Computed properties of Fe2Co3PtNi6 (Pm)

The starting structure is that of Ni3Fe (Pm-3m), with 1/3 of the Ni replaced by Co and 1/3 of the Fe replaced by Pt in one ordered arrangement.

We optimised the atoms and lattice with plane-wave PBEsol in VASP, keeping the symmetry. We then ran r2SCAN (VASP) on the result. For comparison we relaxed it with the machine-learned potential SevenNet-0.

Computing times, on virtual CPUs of a shared server
Method | k-points | One run
PBEsol (VASP) | 7×9×4 | 2.6 min on 12 CPUs
r2SCAN (VASP) | 7×9×4 | 11 min on 16 CPUs
SevenNet-0 | n/a | under 1 s on 1 CPU
One run is the wall time to compute the 12-atom cell from scratch, at fixed geometry with those k-points, plus any analysis of its bands, orbitals and charges, which differs between methods.

The spins were started parallel, and another order may lie lower. The k-mesh alone can make changes of about 3% in the density of states, so its trend here is hardly resolved.

The crystal is monoclinic, Pm (No. 6), with a = 4.989 Å, b = 3.513 Å, c = 7.885 Å, β = 107.9°. Its sites are Fe 1a (0.334, 0, 0.663), 1a (0.666, 0, 0.339); Co 1b (0.662, 1/2, 0.825), 1a (0.829, 0, 0.662), 1b (0.498, 1/2, 0.500); Ni 1b (0.172, 1/2, 0.826), 1b (0.001, 1/2, 0.500), 1a (0.169, 0, 0.338), 1b (0.828, 1/2, 0.174), 1b (0.342, 1/2, 0.175), 1a (0.500, 0, 0.000); Pt 1a (0.998, 0, 0.999).

Property | Method and value
Formation energy (eV/atom) | PBEsol gives −0.042, SevenNet-0 gives −0.015
Spin moment per atom (μB) | PBEsol gives 1.18, r2SCAN gives 1.32
Volume per atom (Å³) | PBEsol gives 10.96, SevenNet-0 gives 11.33
Bulk modulus (GPa) | SevenNet-0 gives 206

It has no band gap in PBEsol, and the states at the Fermi level are mainly Ni d and Co d.

At 0 K, SevenNet-0 finds no imaginary vibration in a supercell of 48 atoms.